Relaxed structures: NbIr

In NbIr, every Ir atom was replaced by Mo or Rh. Each began in the structure of NbIr, and the atoms and the lattice relaxed within its symmetry.

NbIr (P4/mmm), relaxed in PBE (Quantum ESPRESSO):
{"group": "P4/mmm", "cell": {"a": 2.871, "c": 3.891}, "sites": [["Ir", "1a", 0, 0, 0], ["Nb", "1d", 0.5, 0.5, 0.5]]}

NbMo (Pm-3m), relaxed in optB88-vdW (CP2K):
{"group": "Pm-3m", "cell": {"a": 3.237}, "sites": [["Mo", "1a", 0, 0, 0], ["Nb", "1b", 0.5, 0.5, 0.5]]}

NbRh (P4/mmm), relaxed in PBE (Quantum ESPRESSO):
{"group": "P4/mmm", "cell": {"a": 2.863, "c": 3.869}, "sites": [["Nb", "1d", 0.5, 0.5, 0.5], ["Rh", "1a", 0, 0, 0]]}

NbRh (P4/mmm), relaxed in r2SCAN (GPAW):
{"group": "P4/mmm", "cell": {"a": 2.856, "c": 3.859}, "sites": [["Nb", "1d", 0.5, 0.5, 0.5], ["Rh", "1a", 0, 0, 0]]}

NbRh (P4/mmm), relaxed in optB88-vdW (CP2K):
{"group": "P4/mmm", "cell": {"a": 2.871, "c": 3.885}, "sites": [["Nb", "1d", 0.5, 0.5, 0.5], ["Rh", "1a", 0, 0, 0]]}
